Relaxed structures: InGa5Al2N8

In InGa5Al2N8, one N atom in 16 (next to 1 Al and 3 Ga) was replaced by Si or P. All runs used one cell of 32 atoms, in which the atoms and the lattice relaxed.

InGa5Al2N8 (P-4m2), relaxed in HSE06:
{"group": "P-4m2", "cell": {"a": 6.401, "c": 4.519}, "sites": [["Al", "2g", 0, 0.5, 0.9954], ["Ga", "1a", 0, 0, 0], ["Ga", "4i", 0.2453, 0.2453, 0.5], ["In", "1b", 0.5, 0.5, 0], ["N", "4j", 0, 0.2538, 0.2391], ["N", "4k", 0.2295, 0.5, 0.7352]]}

InGa5Al2N8 (P-4m2), relaxed in r2SCAN+rVV10:
{"group": "P-4m2", "cell": {"a": 6.394, "c": 4.512}, "sites": [["Al", "2g", 0, 0.5, 0.9956], ["Ga", "1a", 0, 0, 0], ["Ga", "4i", 0.2452, 0.2452, 0.5], ["In", "1b", 0.5, 0.5, 0], ["N", "4j", 0, 0.2539, 0.2388], ["N", "4k", 0.2288, 0.5, 0.7344]]}

InGa5Al2N8 (P-4m2), relaxed in PBE0:
{"group": "P-4m2", "cell": {"a": 6.4, "c": 4.518}, "sites": [["Al", "2g", 0, 0.5, 0.9954], ["Ga", "1a", 0, 0, 0], ["Ga", "4i", 0.2453, 0.2453, 0.5], ["In", "1b", 0.5, 0.5, 0], ["N", "4j", 0, 0.2538, 0.2391], ["N", "4k", 0.2296, 0.5, 0.7352]]}

Si substituting for N (next to 1 Al and 3 Ga) in InGa5Al2N8 (P-4m2), 1 in 16, spin-polarized, relaxed in HSE06:
32
Lattice="6.4838 0 4.533 -0.0351 6.5037 4.5827 -6.5541 0 4.6324" pbc="T T T"
Ga 1.52 1.831 2.415
N 3.255 1.541 3.392
N -0.079 1.699 3.547
N -0.043 4.839 3.469
Al -2.993 0 4.377
Ga 6.219 0 4.408
Al 3.179 0 4.524
Ga 0.021 0 4.573
In -3.318 3.196 4.646
Al -0.062 3.256 4.642
In 3.201 3.308 4.596
N 4.746 0 5.642
Si -4.827 0 5.742
N -1.585 0 5.691
N 1.627 0 5.66
N 1.441 3.137 5.796
N -1.545 3.242 5.799
Ga 4.895 1.629 6.792
Ga -1.624 4.875 6.842
Ga 1.558 1.538 6.87
Ga -1.681 1.611 6.867
Ga 1.484 4.673 6.998
N 3.271 1.534 7.846
N -3.248 4.97 7.895
N 3.22 4.963 7.975
N -0.078 1.665 8.052
N -0.115 4.805 8.13
Al -0.097 3.247 9.225
N -1.58 3.262 10.382
N 1.406 3.367 10.379
Ga -1.716 4.892 11.45
Ga 1.523 4.966 11.453

Si substituting for N (next to 1 Al and 3 Ga) in InGa5Al2N8 (P-4m2), 1 in 16, spin-polarized, relaxed in PBEsol:
32
Lattice="6.4899 0 4.5316 -0.0358 6.5066 4.5823 -6.5615 0 4.633" pbc="T T T"
Ga 1.523 1.831 2.412
N 3.258 1.54 3.387
N -0.081 1.696 3.543
N -0.043 4.84 3.466
Al -2.99 0 4.385
Ga 6.24 0 4.425
Al 3.181 0 4.524
Ga 0.023 0 4.571
In -3.325 3.194 4.648
Al -0.063 3.26 4.636
In 3.2 3.312 4.597
N 4.744 0 5.642
Si -4.837 0 5.737
N -1.579 0 5.695
N 1.628 0 5.659
N 1.438 3.137 5.798
N -1.545 3.242 5.801
Ga 4.898 1.628 6.788
Ga -1.628 4.879 6.839
Ga 1.555 1.535 6.872
Ga -1.683 1.609 6.868
Ga 1.487 4.676 6.994
N 3.271 1.533 7.842
N -3.255 4.974 7.892
N -0.079 1.667 8.049
N 3.222 4.967 7.97
N -0.117 4.811 8.125
Al -0.099 3.247 9.218
N -1.581 3.265 10.383
N 1.402 3.37 10.38
Ga -1.719 4.898 11.451
Ga 1.52 4.972 11.454

Si substituting for N (next to 1 Al and 3 Ga) in InGa5Al2N8 (P-4m2), 1 in 16, spin-polarized, relaxed in r2SCAN:
32
Lattice="6.4918 0 4.5326 -0.0356 6.5089 4.583 -6.563 0 4.6333" pbc="T T T"
Ga 1.523 1.828 2.41
N 3.259 1.538 3.39
N -0.079 1.7 3.546
N -0.044 4.841 3.471
Al -2.998 0 4.383
Ga 6.238 0 4.421
Al 3.184 0 4.524
Ga 0.021 0 4.572
In -3.325 3.197 4.647
Al -0.063 3.258 4.64
In 3.202 3.312 4.597
N 4.748 0 5.64
Si -4.839 0 5.741
N -1.585 0 5.691
N 1.63 0 5.658
N 1.436 3.139 5.799
N -1.543 3.244 5.802
Ga 4.899 1.629 6.791
Ga -1.628 4.88 6.842
Ga 1.558 1.538 6.87
Ga -1.681 1.611 6.87
Ga 1.487 4.681 6.993
N 3.274 1.53 7.842
N -3.254 4.979 7.893
N 3.224 4.971 7.973
N -0.079 1.668 8.053
N -0.115 4.809 8.129
Al -0.098 3.251 9.223
N -1.579 3.265 10.385
N 1.4 3.37 10.382
Ga -1.716 4.898 11.453
Ga 1.522 4.971 11.453

Si substituting for N (next to 1 Al and 3 Ga) in InGa5Al2N8 (P-4m2), 1 in 16, spin-polarized, relaxed in r2SCAN+rVV10:
32
Lattice="6.477 0 4.523 -0.0361 6.4952 4.5741 -6.5493 0 4.6252" pbc="T T T"
Ga 1.519 1.825 2.407
N 3.253 1.535 3.383
N -0.081 1.696 3.54
N -0.043 4.83 3.463
Al -2.99 0 4.374
Ga 6.224 0 4.409
Al 3.176 0 4.515
Ga 0.021 0 4.563
In -3.32 3.189 4.639
Al -0.064 3.252 4.63
In 3.193 3.307 4.588
N 1.626 0 5.646
N 4.738 0 5.629
Si -4.828 0 5.731
N -1.581 0 5.681
N 1.431 3.132 5.788
N -1.54 3.237 5.791
Ga 4.889 1.625 6.776
Ga -1.624 4.87 6.827
Ga 1.552 1.534 6.858
Ga -1.679 1.607 6.857
Ga 1.483 4.67 6.982
N 3.266 1.527 7.825
N -3.247 4.968 7.876
N -0.08 1.665 8.037
N 3.216 4.96 7.957
N -0.117 4.8 8.114
Al -0.1 3.243 9.205
N -1.576 3.258 10.365
N 1.395 3.364 10.362
Ga -1.715 4.888 11.431
Ga 1.516 4.962 11.432

Si substituting for N (next to 1 Al and 3 Ga) in InGa5Al2N8 (P-4m2), 1 in 16, spin-polarized, relaxed in PBE0:
32
Lattice="6.4813 0 4.532 -0.0355 6.5023 4.5824 -6.5524 0 4.6327" pbc="T T T"
Ga 1.518 1.83 2.415
N 3.254 1.54 3.392
N -0.08 1.698 3.547
N -0.043 4.838 3.469
Al -2.993 0 4.375
Ga 6.217 0 4.406
Al 3.178 0 4.523
Ga 0.02 0 4.573
In -3.318 3.195 4.646
Al -0.062 3.256 4.642
In 3.199 3.307 4.596
N 4.747 0 5.641
Si -4.824 0 5.743
N -1.586 0 5.691
N 1.626 0 5.66
N 1.44 3.137 5.796
N -1.544 3.241 5.8
Ga 4.893 1.629 6.791
Ga -1.624 4.873 6.842
Ga 1.557 1.537 6.869
Ga -1.681 1.611 6.867
Ga 1.482 4.672 6.998
N 3.269 1.534 7.843
N -3.248 4.969 7.894
N 3.218 4.962 7.974
N -0.079 1.664 8.051
N -0.116 4.804 8.13
Al -0.098 3.247 9.224
N -1.58 3.261 10.382
N 1.404 3.365 10.379
Ga -1.717 4.891 11.45
Ga 1.521 4.965 11.451

P substituting for N (next to 1 Al and 3 Ga) in InGa5Al2N8 (P-4m2), 1 in 16, relaxed in HSE06:
32
Lattice="6.4858 0 4.5816 -0.0059 6.4696 4.59 -6.4976 0 4.5983" pbc="T T T"
Ga -1.569 1.607 2.259
Ga 1.579 1.78 2.444
N 3.266 1.53 3.425
N -0.039 4.802 3.448
N -0.04 1.676 3.54
Al -3.007 0 4.4
Ga 6.284 0 4.45
Ga 0.035 0 4.591
Al 3.213 0 4.565
In -3.254 3.19 4.631
Al -0.024 3.249 4.635
In 3.238 3.28 4.623
P -4.852 0 5.697
N -1.586 0 5.684
N 1.645 0 5.684
N 4.774 0 5.676
N -1.499 3.233 5.799
N 1.476 3.169 5.812
Ga -1.575 4.863 6.849
Ga -1.624 1.607 6.871
Ga 1.583 1.551 6.885
Ga 1.573 4.69 7.034
N 3.283 1.516 7.899
N -3.209 4.954 7.907
N -0.045 1.667 8.038
N 3.26 4.94 8.015
N -0.046 4.794 8.13
Al -0.03 3.221 9.224
N -1.505 3.236 10.389
N 1.47 3.301 10.402
Ga -1.63 4.862 11.461
Ga 1.577 4.919 11.475

P substituting for N (next to 1 Al and 3 Ga) in InGa5Al2N8 (P-4m2), 1 in 16, relaxed in PBEsol:
32
Lattice="6.4875 0 4.5854 -0.006 6.4717 4.5939 -6.4995 0 4.6024" pbc="T T T"
Ga -1.568 1.607 2.26
Ga 1.58 1.779 2.445
N 3.268 1.528 3.425
N -0.041 1.674 3.543
N -0.039 4.804 3.45
Al -3.005 0 4.406
Ga 6.287 0 4.454
Ga 0.036 0 4.594
Al 3.214 0 4.571
In -3.256 3.19 4.635
Al -0.024 3.252 4.635
In 3.237 3.282 4.627
P -4.855 0 5.703
N -1.585 0 5.692
N 1.645 0 5.689
N 4.776 0 5.683
N -1.498 3.234 5.806
N 1.474 3.169 5.82
Ga -1.625 1.607 6.877
Ga 1.582 1.55 6.892
Ga -1.574 4.865 6.854
Ga 1.574 4.693 7.039
N 3.283 1.515 7.902
N -3.211 4.956 7.91
N -0.045 1.667 8.044
N 3.262 4.944 8.019
N -0.047 4.797 8.137
Al -0.03 3.22 9.229
N -1.504 3.238 10.4
N 1.468 3.302 10.414
Ga -1.631 4.865 11.471
Ga 1.576 4.922 11.486

P substituting for N (next to 1 Al and 3 Ga) in InGa5Al2N8 (P-4m2), 1 in 16, relaxed in r2SCAN:
32
Lattice="6.4909 0 4.5831 -0.0061 6.4743 4.5918 -6.5032 0 4.6005" pbc="T T T"
Ga -1.57 1.607 2.26
Ga 1.58 1.778 2.443
N 3.269 1.526 3.424
N -0.04 1.677 3.542
N -0.039 4.805 3.451
Al -3.012 0 4.403
Ga 6.293 0 4.453
Ga 0.035 0 4.592
Al 3.216 0 4.567
In -3.258 3.192 4.633
Al -0.024 3.251 4.636
In 3.239 3.282 4.624
P -4.859 0 5.702
N -1.589 0 5.685
N 1.647 0 5.684
N 4.778 0 5.676
N -1.496 3.236 5.804
N 1.472 3.171 5.817
Ga -1.624 1.608 6.875
Ga 1.583 1.552 6.887
Ga -1.576 4.867 6.852
Ga 1.574 4.696 7.035
N 3.285 1.512 7.899
N -3.212 4.962 7.907
N -0.045 1.669 8.043
N 3.263 4.948 8.016
N -0.046 4.797 8.134
Al -0.03 3.224 9.228
N -1.502 3.238 10.395
N 1.466 3.303 10.409
Ga -1.63 4.867 11.466
Ga 1.577 4.923 11.479

P substituting for N (next to 1 Al and 3 Ga) in InGa5Al2N8 (P-4m2), 1 in 16, relaxed in r2SCAN+rVV10:
32
Lattice="6.4776 0 4.574 -0.0062 6.4608 4.5828 -6.4899 0 4.5915" pbc="T T T"
Ga -1.566 1.604 2.255
Ga 1.577 1.775 2.439
N 3.263 1.523 3.417
N -0.039 4.794 3.444
N -0.041 1.674 3.536
Al -3.004 0 4.394
Ga 6.279 0 4.444
Ga 0.035 0 4.583
Al 3.209 0 4.558
In -3.252 3.184 4.625
Al -0.024 3.245 4.626
In 3.232 3.276 4.616
P -4.849 0 5.69
N -1.585 0 5.675
N 1.644 0 5.673
N 4.768 0 5.666
N -1.493 3.229 5.793
N 1.468 3.164 5.806
Ga -1.572 4.857 6.838
Ga 1.579 1.548 6.875
Ga -1.621 1.604 6.861
Ga 1.571 4.686 7.022
N 3.278 1.51 7.882
N -3.205 4.951 7.89
N -0.045 1.666 8.027
N 3.257 4.938 8
N -0.047 4.787 8.118
Al -0.03 3.216 9.209
N -1.499 3.232 10.375
N 1.462 3.297 10.389
Ga -1.627 4.857 11.444
Ga 1.573 4.913 11.457

P substituting for N (next to 1 Al and 3 Ga) in InGa5Al2N8 (P-4m2), 1 in 16, relaxed in PBE0:
32
Lattice="6.4842 0 4.5803 -0.0059 6.4681 4.5887 -6.4961 0 4.5971" pbc="T T T"
Ga -1.569 1.606 2.258
Ga 1.578 1.779 2.443
N 3.265 1.529 3.424
N -0.039 4.801 3.447
N -0.04 1.675 3.539
Al -3.006 0 4.399
Ga 6.283 0 4.449
Ga 0.035 0 4.589
Al 3.212 0 4.563
In -3.253 3.189 4.63
Al -0.024 3.248 4.633
In 3.237 3.279 4.621
P -4.852 0 5.696
N -1.586 0 5.683
N 1.644 0 5.683
N 4.773 0 5.674
N -1.499 3.233 5.798
N 1.476 3.168 5.81
Ga -1.575 4.862 6.847
Ga -1.623 1.607 6.869
Ga 1.583 1.551 6.883
Ga 1.573 4.689 7.031
N 3.282 1.515 7.897
N -3.208 4.953 7.905
N -0.045 1.667 8.036
N 3.259 4.939 8.013
N -0.046 4.793 8.127
Al -0.03 3.22 9.222
N -1.505 3.235 10.386
N 1.47 3.3 10.399
Ga -1.629 4.861 11.458
Ga 1.577 4.917 11.472
